Relaxed structures: BaNi2As2

Biaxial strain was applied to BaNi2As2 in the (001) plane. Positive strain is tensile. The atoms and the rest of the lattice relaxed, so that the only stress is the imposed one.

BaNi2As2 (I4/mmm), relaxed in PBEsol (VASP):
{"group": "I4/mmm", "cell": {"a": 4.086, "c": 11.647}, "sites": [["As", "4e", 0, 0, 0.3469], ["Ba", "2a", 0, 0, 0], ["Ni", "4d", 0, 0.5, 0.25]]}

BaNi2As2 (I4/mmm), +0.75% biaxial strain in the (001) plane, relaxed in PBEsol (VASP):
{"group": "I4/mmm", "cell": {"a": 4.117, "c": 11.518}, "sites": [["As", "4e", 0, 0, 0.3463], ["Ba", "2a", 0, 0, 0], ["Ni", "4d", 0, 0.5, 0.25]]}

BaNi2As2 (I4/mmm), +1.5% biaxial strain in the (001) plane, relaxed in PBEsol (VASP):
{"group": "I4/mmm", "cell": {"a": 4.148, "c": 11.4}, "sites": [["As", "4e", 0, 0, 0.3458], ["Ba", "2a", 0, 0, 0], ["Ni", "4d", 0, 0.5, 0.25]]}

BaNi2As2 (I4/mmm), +2.25% biaxial strain in the (001) plane, relaxed in PBEsol (VASP):
{"group": "I4/mmm", "cell": {"a": 4.178, "c": 11.287}, "sites": [["As", "4e", 0, 0, 0.3453], ["Ba", "2a", 0, 0, 0], ["Ni", "4d", 0, 0.5, 0.25]]}

BaNi2As2 (I4/mmm), +2.25% biaxial strain in the (001) plane, other dimensions held, relaxed in PBEsol (VASP):
{"group": "I4/mmm", "cell": {"a": 4.178, "c": 11.645}, "sites": [["As", "4e", 0, 0, 0.3433], ["Ba", "2a", 0, 0, 0], ["Ni", "4d", 0, 0.5, 0.25]]}
